Relaxed structures: Mg5Ge

One point defect at a time was put into Mg5Ge: Mg vacancy (next to 2 Ge and 10 Mg); Mg vacancy (next to 3 Ge and 9 Mg). The perfect cell has 24 atoms. Its lattice was held, and the atoms relaxed.

Mg5Ge (R32), relaxed in PBE (VASP):
{"group": "R32", "cell": {"a": 5.431, "c": 15.147}, "sites": [["Ge", "3a", 0, 0, 0], ["Mg", "6c", 0, 0, 0.3335], ["Mg", "9e", 0, 0.6603, 0.5]]}

Mg5Ge (R32), relaxed in LDA (CP2K):
{"group": "R32", "cell": {"a": 5.361, "c": 15.095}, "sites": [["Ge", "3a", 0, 0, 0], ["Mg", "6c", 0, 0, 0.3337], ["Mg", "9e", 0, 0.6579, 0.5]]}

A neutral Mg vacancy (next to 2 Ge and 10 Mg) in Mg5Ge (R32), 24-atom cell, relaxed in PBE (VASP):
23
Lattice="5.4309 -3.1355 5.049 0 6.271 5.049 -5.4309 -3.1355 5.049" pbc="T T T"
Mg 0.872 -1.544 2.519
Mg 0.905 1.524 2.555
Ge -0.021 -3.12 5.035
Mg -2.749 -1.581 5.049
Ge 2.744 1.519 5.049
Mg 0.002 3.097 5.049
Ge 0.023 6.232 5.049
Mg 2.71 -1.597 5.054
Mg 0.027 -0.097 5.158
Mg 0.859 -4.618 7.506
Mg -1.869 0.036 7.543
Mg 3.57 -3.053 7.641
Mg -1.719 -3.039 7.551
Mg 3.491 -0.031 7.596
Mg 0.903 1.636 7.604
Mg -1.809 3.133 7.573
Mg 0.071 -0.072 9.988
Mg 0.028 -3.146 10.093
Ge 2.712 -1.541 10.112
Mg -2.683 1.547 10.097
Mg 2.744 1.59 10.098
Mg 0.901 -1.527 12.628
Mg -1.772 -0.021 12.591

A neutral Mg vacancy (next to 2 Ge and 10 Mg) in Mg5Ge (R32), 24-atom cell, relaxed in LDA (SIESTA):
23
Lattice="5.2987 -3.0592 5.0074 0 6.1184 5.0074 -5.2987 -3.0592 5.0074" pbc="T T T"
Mg 0.857 -1.51 2.5
Mg 0.88 1.501 2.533
Ge -0.021 -3.049 5.004
Mg 2.643 -1.555 5.018
Mg -2.677 -1.54 5.013
Ge 2.677 1.483 5.007
Mg 0.004 3.027 5.021
Ge 0.018 6.087 5.007
Mg 0.022 -0.082 5.096
Mg 0.85 -4.51 7.454
Mg -1.693 -2.979 7.488
Mg -1.805 0.027 7.483
Mg 3.427 -0.024 7.534
Mg 0.879 1.577 7.539
Mg -1.767 3.061 7.511
Mg 3.481 -2.991 7.568
Mg 0.06 -0.06 9.926
Mg 0.025 -3.067 10.004
Ge 2.651 -1.507 10.018
Mg -2.624 1.51 10.001
Mg 2.672 1.548 10.009
Mg 0.879 -1.497 12.523
Mg -1.74 -0.011 12.489

A neutral Mg vacancy (next to 3 Ge and 9 Mg) in Mg5Ge (R32), 24-atom cell, relaxed in PBE (VASP):
{"group": "R3", "cell": {"a": 10.862, "c": 15.147}, "sites": [["Ge", "3a", 0, 0, 0.9984], ["Ge", "9b", 0.0169, 0.5065, 0.9997], ["Mg", "3a", 0, 0, 0.3353], ["Mg", "9b", 0.0037, 0.4991, 0.6661], ["Mg", "9b", 0.004, 0.6674, 0.1665], ["Mg", "9b", 0.0164, 0.5127, 0.3339], ["Mg", "9b", 0.166, 0.0009, 0.1642], ["Mg", "9b", 0.1691, 0.4971, 0.1719], ["Mg", "9b", 0.1693, 0.0106, 0.8312]]}

A neutral Mg vacancy (next to 3 Ge and 9 Mg) in Mg5Ge (R32), 24-atom cell, relaxed in LDA (SIESTA):
{"group": "R3", "cell": {"a": 10.597, "c": 15.022}, "sites": [["Ge", "3a", 0, 0, 0.9987], ["Ge", "9b", 0.0159, 0.5063, 0.9998], ["Mg", "3a", 0, 0, 0.3326], ["Mg", "9b", 0.0033, 0.6678, 0.1669], ["Mg", "9b", 0.0059, 0.5017, 0.6666], ["Mg", "9b", 0.0277, 0.518, 0.334], ["Mg", "9b", 0.1675, 0.0025, 0.1638], ["Mg", "9b", 0.1691, 0.0052, 0.5023], ["Mg", "9b", 0.17, 0.0109, 0.8341]]}
